Relaxed structures: LiBC4N4

In LiBC4N4, every N atom was replaced by P or As. Each began in the structure of LiBC4N4, and the atoms and the lattice relaxed within its symmetry.

LiBC4N4 (P-43m), relaxed in r2SCAN+D3(BJ)-ATM (our DFT code):
{"group": "P-43m", "cell": {"a": 5.466}, "sites": [["B", "1b", 0.5, 0.5, 0.5], ["C", "4e", 0.3329, 0.3329, 0.3329], ["Li", "1a", 0, 0, 0], ["N", "4e", 0.2115, 0.2115, 0.2115]]}

LiBC4N4 (P-43m), relaxed in B3LYP (our DFT code):
{"group": "P-43m", "cell": {"a": 5.519}, "sites": [["B", "1b", 0.5, 0.5, 0.5], ["C", "4e", 0.3336, 0.3336, 0.3336], ["Li", "1a", 0, 0, 0], ["N", "4e", 0.2137, 0.2137, 0.2137]]}

LiBC4P4 (P-43m), unstable to distortion according to a learned potential, relaxed in PBEsol (our DFT code):
{"group": "P-43m", "cell": {"a": 6.524}, "sites": [["B", "1b", 0.5, 0.5, 0.5], ["C", "4e", 0.3604, 0.3604, 0.3604], ["Li", "1a", 0, 0, 0], ["P", "4e", 0.2229, 0.2229, 0.2229]]}

LiBC4P4 (P-43m), unstable to distortion according to a learned potential, relaxed in HSE06 (VASP):
{"group": "P-43m", "cell": {"a": 6.575}, "sites": [["B", "1b", 0.5, 0.5, 0.5], ["C", "4e", 0.361, 0.361, 0.361], ["Li", "1a", 0, 0, 0], ["P", "4e", 0.2259, 0.2259, 0.2259]]}

LiBC4As4 (P-43m), unstable to distortion according to a learned potential, relaxed in PBEsol (our DFT code):
{"group": "P-43m", "cell": {"a": 6.694}, "sites": [["As", "4e", 0.221, 0.221, 0.221], ["B", "1b", 0.5, 0.5, 0.5], ["C", "4e", 0.364, 0.364, 0.364], ["Li", "1a", 0, 0, 0]]}

LiBC4As4 (P-43m), unstable to distortion according to a learned potential, relaxed in r2SCAN+D3(BJ)-ATM (our DFT code):
{"group": "P-43m", "cell": {"a": 6.679}, "sites": [["As", "4e", 0.2211, 0.2211, 0.2211], ["B", "1b", 0.5, 0.5, 0.5], ["C", "4e", 0.3636, 0.3636, 0.3636], ["Li", "1a", 0, 0, 0]]}

LiBC4As4 (P-43m), unstable to distortion according to a learned potential, relaxed in B3LYP (our DFT code):
{"group": "P-43m", "cell": {"a": 6.834}, "sites": [["As", "4e", 0.2261, 0.2261, 0.2261], ["B", "1b", 0.5, 0.5, 0.5], ["C", "4e", 0.3655, 0.3655, 0.3655], ["Li", "1a", 0, 0, 0]]}

LiBC4As4 (P-43m), unstable to distortion according to a learned potential, relaxed in HSE06 (VASP):
{"group": "P-43m", "cell": {"a": 6.766}, "sites": [["As", "4e", 0.2242, 0.2242, 0.2242], ["B", "1b", 0.5, 0.5, 0.5], ["C", "4e", 0.3648, 0.3648, 0.3648], ["Li", "1a", 0, 0, 0]]}
